Relaxed structures: CaIn2TiO6

In CaIn2TiO6, one In atom in 14 (site 2 of 2) was replaced by Hg or Tl. All runs used one cell of 70 atoms, in which the atoms and the lattice relaxed.

CaIn2TiO6 (R3), relaxed in SG4 (VASP):
{"group": "R3", "cell": {"a": 5.45, "c": 14.5}, "sites": [["Ca", "3a", 0, 0, 0.9998], ["In", "3a", 0, 0, 0.2181], ["In", "3a", 0, 0, 0.7209], ["O", "9b", 0.0296, 0.3379, 0.1175], ["O", "9b", 0.0671, 0.6836, 0.2738], ["Ti", "3a", 0, 0, 0.511]]}

CaIn2TiO6 (R3), relaxed in r2SCAN+D3(BJ)-ATM (our DFT code):
{"group": "R3", "cell": {"a": 5.439, "c": 14.481}, "sites": [["Ca", "3a", 0, 0, 0.0004], ["In", "3a", 0, 0, 0.2794], ["In", "3a", 0, 0, 0.7826], ["O", "9b", 0.0044, 0.3616, 0.2158], ["O", "9b", 0.0189, 0.7341, 0.3927], ["Ti", "3a", 0, 0, 0.4887]]}

Hg substituting for In (site 2 of 2) in CaIn2TiO6 (R3), 1 in 14, spin-polarized, relaxed in r2SCAN (our DFT code):
{"group": "R3", "cell": {"a": 14.427, "c": 14.587}, "sites": [["Ca", "3a", 0, 0, 0.9997], ["Ca", "9b", 0.0469, 0.2372, 0.6675], ["Ca", "9b", 0.1445, 0.7139, 0.9986], ["Hg", "3a", 0, 0, 0.275], ["In", "3a", 0, 0, 0.7826], ["In", "9b", 0.0473, 0.2391, 0.4513], ["In", "9b", 0.0476, 0.2387, 0.9459], ["In", "9b", 0.1419, 0.7143, 0.2801], ["In", "9b", 0.1427, 0.7151, 0.7811], ["O", "9b", 0.0114, 0.3368, 0.2149], ["O", "9b", 0.0232, 0.669, 0.3925], ["O", "9b", 0.025, 0.8807, 0.7261], ["O", "9b", 0.0385, 0.5607, 0.2162], ["O", "9b", 0.0448, 0.9245, 0.3993], ["O", "9b", 0.047, 0.5809, 0.5485], ["O", "9b", 0.0585, 0.5736, 0.882], ["O", "9b", 0.071, 0.9064, 0.0597], ["O", "9b", 0.1214, 0.3583, 0.0586], ["O", "9b", 0.1346, 0.0371, 0.5512], ["O", "9b", 0.1406, 0.4025, 0.724], ["O", "9b", 0.1408, 0.0559, 0.8817], ["O", "9b", 0.1639, 0.0535, 0.2138], ["O", "9b", 0.1661, 0.3815, 0.3928], ["Ti", "3a", 0, 0, 0.4919], ["Ti", "9b", 0.0488, 0.2392, 0.154], ["Ti", "9b", 0.1431, 0.7145, 0.4887]]}

Hg substituting for In (site 2 of 2) in CaIn2TiO6 (R3), 1 in 14, spin-polarized, relaxed in PBEsol (our DFT code):
{"group": "R3", "cell": {"a": 14.404, "c": 14.544}, "sites": [["Ca", "3a", 0, 0, 0.0007], ["Ca", "9b", 0.0472, 0.8113, 0.6687], ["Ca", "9b", 0.143, 0.4295, 0.9997], ["Hg", "3a", 0, 0, 0.7246], ["In", "3a", 0, 0, 0.2183], ["In", "9b", 0.0476, 0.8085, 0.3868], ["In", "9b", 0.0484, 0.8093, 0.8867], ["In", "9b", 0.1416, 0.4277, 0.2164], ["In", "9b", 0.1423, 0.4279, 0.7212], ["O", "9b", 0.0035, 0.6901, 0.2739], ["O", "9b", 0.0035, 0.3454, 0.1182], ["O", "9b", 0.0247, 0.4555, 0.2746], ["O", "9b", 0.0366, 0.1343, 0.4486], ["O", "9b", 0.0493, 0.4998, 0.9403], ["O", "9b", 0.0535, 0.1637, 0.7861], ["O", "9b", 0.0563, 0.1406, 0.1179], ["O", "9b", 0.0685, 0.4729, 0.6091], ["O", "9b", 0.1199, 0.076, 0.6008], ["O", "9b", 0.1321, 0.7521, 0.7845], ["O", "9b", 0.1446, 0.7733, 0.1166], ["O", "9b", 0.1453, 0.1195, 0.2737], ["O", "9b", 0.1519, 0.7595, 0.4511], ["O", "9b", 0.164, 0.0927, 0.9404], ["Ti", "3a", 0, 0, 0.5079], ["Ti", "9b", 0.0478, 0.8098, 0.1773], ["Ti", "9b", 0.1431, 0.4275, 0.5121]]}

Hg substituting for In (site 2 of 2) in CaIn2TiO6 (R3), 1 in 14, spin-polarized, relaxed in r2SCAN+D3(BJ)-ATM (our DFT code):
{"group": "R3", "cell": {"a": 14.402, "c": 14.541}, "sites": [["Ca", "3a", 0, 0, 0.9996], ["Ca", "9b", 0.0469, 0.2372, 0.6675], ["Ca", "9b", 0.1445, 0.7139, 0.9986], ["Hg", "3a", 0, 0, 0.2748], ["In", "3a", 0, 0, 0.7825], ["In", "9b", 0.0473, 0.239, 0.4512], ["In", "9b", 0.0477, 0.2387, 0.9457], ["In", "9b", 0.1419, 0.7143, 0.2799], ["In", "9b", 0.1427, 0.7151, 0.781], ["O", "9b", 0.0115, 0.3368, 0.215], ["O", "9b", 0.0232, 0.6691, 0.3925], ["O", "9b", 0.0251, 0.8808, 0.726], ["O", "9b", 0.0386, 0.5606, 0.2164], ["O", "9b", 0.0447, 0.9245, 0.3991], ["O", "9b", 0.0469, 0.5809, 0.5487], ["O", "9b", 0.0586, 0.5738, 0.8821], ["O", "9b", 0.071, 0.9065, 0.0597], ["O", "9b", 0.1215, 0.3583, 0.0586], ["O", "9b", 0.1346, 0.037, 0.5512], ["O", "9b", 0.1405, 0.4024, 0.724], ["O", "9b", 0.1407, 0.0558, 0.8818], ["O", "9b", 0.1639, 0.0535, 0.214], ["O", "9b", 0.1661, 0.3816, 0.3927], ["Ti", "3a", 0, 0, 0.4918], ["Ti", "9b", 0.0488, 0.2392, 0.1541], ["Ti", "9b", 0.1431, 0.7145, 0.4888]]}

Tl substituting for In (site 2 of 2) in CaIn2TiO6 (R3), 1 in 14, relaxed in r2SCAN (our DFT code):
{"group": "R3", "cell": {"a": 14.431, "c": 14.561}, "sites": [["Ca", "3a", 0, 0, 0.9994], ["Ca", "9b", 0.0471, 0.2375, 0.6672], ["Ca", "9b", 0.1426, 0.7142, 0.9999], ["In", "3a", 0, 0, 0.7822], ["In", "9b", 0.0474, 0.2381, 0.9458], ["In", "9b", 0.0482, 0.2383, 0.4503], ["In", "9b", 0.1428, 0.7142, 0.2799], ["In", "9b", 0.1429, 0.7151, 0.7817], ["O", "9b", 0.011, 0.3365, 0.2151], ["O", "9b", 0.0236, 0.6682, 0.3928], ["O", "9b", 0.0255, 0.8811, 0.7262], ["O", "9b", 0.0382, 0.5608, 0.2164], ["O", "9b", 0.0449, 0.9246, 0.3962], ["O", "9b", 0.0465, 0.5803, 0.5489], ["O", "9b", 0.0584, 0.5733, 0.8822], ["O", "9b", 0.071, 0.9064, 0.0599], ["O", "9b", 0.1209, 0.3581, 0.0591], ["O", "9b", 0.1343, 0.0367, 0.5504], ["O", "9b", 0.1406, 0.0561, 0.882], ["O", "9b", 0.1407, 0.4028, 0.7248], ["O", "9b", 0.161, 0.0525, 0.2149], ["O", "9b", 0.1665, 0.3822, 0.393], ["Ti", "3a", 0, 0, 0.4897], ["Ti", "9b", 0.0491, 0.2406, 0.154], ["Ti", "9b", 0.1431, 0.7143, 0.4888], ["Tl", "3a", 0, 0, 0.2747]]}

Tl substituting for In (site 2 of 2) in CaIn2TiO6 (R3), 1 in 14, relaxed in PBEsol (our DFT code):
{"group": "R3", "cell": {"a": 14.41, "c": 14.523}, "sites": [["Ca", "3a", 0, 0, 0.9989], ["Ca", "9b", 0.0471, 0.2376, 0.6666], ["Ca", "9b", 0.1426, 0.7142, 0.9993], ["In", "3a", 0, 0, 0.7812], ["In", "9b", 0.0473, 0.2381, 0.9455], ["In", "9b", 0.0483, 0.2383, 0.4493], ["In", "9b", 0.1428, 0.7142, 0.2796], ["In", "9b", 0.143, 0.7151, 0.7807], ["O", "9b", 0.0117, 0.3368, 0.2154], ["O", "9b", 0.0238, 0.6693, 0.393], ["O", "9b", 0.0264, 0.8809, 0.7264], ["O", "9b", 0.0378, 0.5601, 0.2166], ["O", "9b", 0.0438, 0.9238, 0.3964], ["O", "9b", 0.0462, 0.5807, 0.5492], ["O", "9b", 0.059, 0.5735, 0.8824], ["O", "9b", 0.0713, 0.9073, 0.06], ["O", "9b", 0.1217, 0.3579, 0.0592], ["O", "9b", 0.1338, 0.0361, 0.5507], ["O", "9b", 0.1397, 0.402, 0.7249], ["O", "9b", 0.1404, 0.0566, 0.8824], ["O", "9b", 0.1616, 0.0527, 0.215], ["O", "9b", 0.1668, 0.3833, 0.3931], ["Ti", "3a", 0, 0, 0.4904], ["Ti", "9b", 0.0492, 0.2406, 0.1546], ["Ti", "9b", 0.1431, 0.7143, 0.4894], ["Tl", "3a", 0, 0, 0.2747]]}

Tl substituting for In (site 2 of 2) in CaIn2TiO6 (R3), 1 in 14, relaxed in SG4 (VASP):
{"group": "R3", "cell": {"a": 14.435, "c": 14.534}, "sites": [["Ca", "3a", 0, 0, 0.9992], ["Ca", "9b", 0.0471, 0.2376, 0.6671], ["Ca", "9b", 0.1426, 0.7142, 0.9997], ["In", "3a", 0, 0, 0.7815], ["In", "9b", 0.0474, 0.2381, 0.9454], ["In", "9b", 0.0483, 0.2383, 0.4496], ["In", "9b", 0.1428, 0.7142, 0.2794], ["In", "9b", 0.143, 0.7151, 0.781], ["O", "9b", 0.0117, 0.3368, 0.2154], ["O", "9b", 0.0239, 0.6691, 0.393], ["O", "9b", 0.026, 0.8808, 0.7263], ["O", "9b", 0.0378, 0.5601, 0.2166], ["O", "9b", 0.044, 0.9242, 0.3963], ["O", "9b", 0.0462, 0.5807, 0.5491], ["O", "9b", 0.059, 0.5736, 0.8823], ["O", "9b", 0.0714, 0.9072, 0.06], ["O", "9b", 0.1214, 0.3578, 0.0592], ["O", "9b", 0.1339, 0.0361, 0.5505], ["O", "9b", 0.1399, 0.4023, 0.725], ["O", "9b", 0.1404, 0.0565, 0.8822], ["O", "9b", 0.1615, 0.0527, 0.2151], ["O", "9b", 0.1668, 0.383, 0.3931], ["Ti", "3a", 0, 0, 0.4901], ["Ti", "9b", 0.0492, 0.2406, 0.1544], ["Ti", "9b", 0.1431, 0.7143, 0.4891], ["Tl", "3a", 0, 0, 0.2745]]}

Tl substituting for In (site 2 of 2) in CaIn2TiO6 (R3), 1 in 14, relaxed in r2SCAN+D3(BJ)-ATM (our DFT code):
{"group": "R3", "cell": {"a": 14.406, "c": 14.516}, "sites": [["Ca", "3a", 0, 0, 0.0007], ["Ca", "9b", 0.0475, 0.8093, 0.6667], ["Ca", "9b", 0.1429, 0.4291, 0.9995], ["In", "3a", 0, 0, 0.2179], ["In", "9b", 0.0475, 0.8095, 0.387], ["In", "9b", 0.0485, 0.8096, 0.885], ["In", "9b", 0.1427, 0.4286, 0.721], ["In", "9b", 0.1433, 0.4284, 0.2165], ["O", "9b", 0.0017, 0.6902, 0.2739], ["O", "9b", 0.0033, 0.3445, 0.1181], ["O", "9b", 0.0248, 0.4543, 0.2743], ["O", "9b", 0.0366, 0.1343, 0.4496], ["O", "9b", 0.0489, 0.4998, 0.9405], ["O", "9b", 0.0527, 0.1612, 0.7849], ["O", "9b", 0.0561, 0.1405, 0.1178], ["O", "9b", 0.0694, 0.474, 0.6086], ["O", "9b", 0.1203, 0.0755, 0.6039], ["O", "9b", 0.1327, 0.753, 0.7843], ["O", "9b", 0.1442, 0.7727, 0.1169], ["O", "9b", 0.1445, 0.1188, 0.2739], ["O", "9b", 0.1517, 0.7599, 0.4511], ["O", "9b", 0.1644, 0.0935, 0.9401], ["Ti", "3a", 0, 0, 0.5103], ["Ti", "9b", 0.0477, 0.8098, 0.1778], ["Ti", "9b", 0.1418, 0.4261, 0.5125], ["Tl", "3a", 0, 0, 0.7256]]}
